Orthorhombic Dy4Co13C4 from first principles

The starting structure is that of Dy4Ni13C4 (Cmmm), with Ni replaced by Co.

VASP relaxed the atoms and the lattice in PBE, with PBE PAW potentials (C, Co, Dy_3), a 520 eV cutoff, Gaussian smearing of 0.1 eV and 3×3×7 k-points along the computed cell's own vectors. The spins are collinear and spin–orbit coupling is left out, so no moment has an orbital part. An atom's moment is the part within a sphere round it, so the atoms' moments needn't add up to the cell's. In a test, such moments on V to Ni lay typically 0.2 to 0.4 μB from measured ordered moments. In a test, a search of spin orders like the one below ended with antiparallel spins for three in four known antiferromagnets, and with parallel ones for seven in eight ferromagnets.

Computing times, on virtual CPUs of a shared Intel Xeon server
Method | k-points | Work | Runs | Total CPU time
PBE (VASP) | 3×3×7 | 1 cell of 21 atoms, relaxed | 4 | 8.2 h
A total includes any relaxation, mostly from another method's geometry, and further runs for band edges, spin states, other properties or references, whose cells and meshes can differ.

The 4f electrons of Dy are frozen in the core, as in Dy³⁺, so no computed moment includes theirs. By Hund's rules the free ion has 10 μB, from spin and orbit together, and a crystal's field can lower that. The PBE formation energy is against the pure elements, each relaxed by the same method, and has no fitted corrections. In a test on known compounds, such values lay typically 0.05 eV per atom from measured enthalpies, and over 0.18 in one case of ten. It doesn't show whether the crystal is stable against other compounds.

The crystal is orthorhombic (Cmmm). Its 21-atom cell in fractional coordinates:
a, b, c = 8.376, 8.376, 3.82 Å; α, β, γ = 90°, 90°, 91.31°
C 0.442 0.558 0
C 0.558 0.442 0
C 0.5 0 0
C 0 0.5 0
Co 0.5 0 0.5
Co 0 0.5 0.5
Co 0 0 0
Co 0.4308 0.7841 0
Co 0.5692 0.2159 0
Co 0.2159 0.5692 0
Co 0.7841 0.4308 0
Co 0.7122 0.9261 0
Co 0.2878 0.0739 0
Co 0.0739 0.2878 0
Co 0.9261 0.7122 0
Co 0.8828 0.8828 0.5
Co 0.1172 0.1172 0.5
Dy 0.8025 0.1975 0.5
Dy 0.1975 0.8025 0.5
Dy 0.6497 0.6497 0.5
Dy 0.3503 0.3503 0.5

Spin moments in μB, without the 4f electrons of Dy, in the same order of atoms:
PBE: −0.01 −0.01 −0.03 −0.03 0.98 0.98 1.30 0.48 0.48 0.48 0.48 0.80 0.80 0.80 0.80 1.31 1.31 −0.19 −0.19 −0.12 −0.12

Net spin moment of the 21-atom cell, without the 4f electrons of Dy: PBE gives 10.07 μB
Formation energy: PBE gives −0.170 eV/atom
Volume: PBE gives 12.76 Å³ per atom

In PBE the state given has parallel spins, and no gap or one of under 0.1 eV. Its spins started with sizes of 2.5 μB on Co. The crystal was first relaxed from a start with parallel spins, and two other patterns of signs were then tried at that geometry. The first state is the one given. The nearest other had antiparallel spins that don't cancel, with a net moment of 6.04 μB for this cell, and lay 12 meV per atom of Co above it. An order that wasn't tried may lie lower. The relaxation kept the symmetry of the atoms and their starting spins. Any distortions of under 0.02 Å were then averaged out.